CsAlH4 (Cmc21)

This crystal was derived from RbAlH4 (I-4m2; itself a randomly generated crystal) by replacing Rb by Cs, then relaxing it anew from a structure of space group Cmc21.

GPAW relaxed the cell in PBE, with GPAW's PBE PAW data sets, plane waves to 450 eV, Gaussian smearing of 0.02 eV. That geometry also served for mBJ (VASP). A copy was also relaxed with the machine-learned potential PET-MAD-S 1.6.

Computing times, on virtual CPUs of a shared server
Method | k-points | One run
PBE (GPAW) | 7×4×7 | 1.9 min on 2 CPUs
mBJ (VASP) | 7×4×7 | not given
PET-MAD-S 1.6 | n/a | under 1 s on 1 CPU
One run is the wall time to compute the 12-atom cell from scratch, at fixed geometry with those k-points, plus any analysis of its bands, orbitals and charges, which differs between methods.

A machine-learned potential finds that this structure, once disturbed, distorts and gains at least 59 meV per atom.

Band gap (eV): PBE gives 2.87, mBJ gives 4.90
Formation energy (eV/atom): PBE gives −0.160, PET-MAD-S 1.6 gives −0.206
Volume per atom (Å³): PBE gives 16.95, PET-MAD-S 1.6 gives 16.43
Harmonic-mean electron mass (m_e): PBE gives 0.989

In PBE the gap is direct; the valence edge is mainly H s. In VASP, PBE gives a harmonic-mean electron mass of 0.908 m_e.

A sample of this composition has been made, with a cell that fits Pnma (quoted by Suárez-Alcántara et al., 2019).

At 0 K, PET-MAD-S 1.6 finds it unstable, with imaginary vibration at the zone centre (down to 344i cm⁻¹). In PBE another structure, of space group Pnma, lies 66 meV/atom lower.

The crystal is orthorhombic (Cmc21). Its primitive cell in extended XYZ format, in Å:
12
Lattice="3.8737 0 0 0 0 6.8418 1.9368 -7.6741 0" pbc="T T T"
H 1.937 -4.625 6.693
H 3.874 -3.049 3.272
H 3.874 -5.889 0.98
H 1.937 -1.785 4.401
H 3.874 -0.359 3.706
H 1.937 -7.315 0.285
H 1.937 -5.433 2.546
H 3.874 -2.241 5.967
Al 1.937 -5.818 0.971
Al 3.874 -1.856 4.392
Cs 1.937 -1.784 1.213
Cs 3.874 -5.89 4.634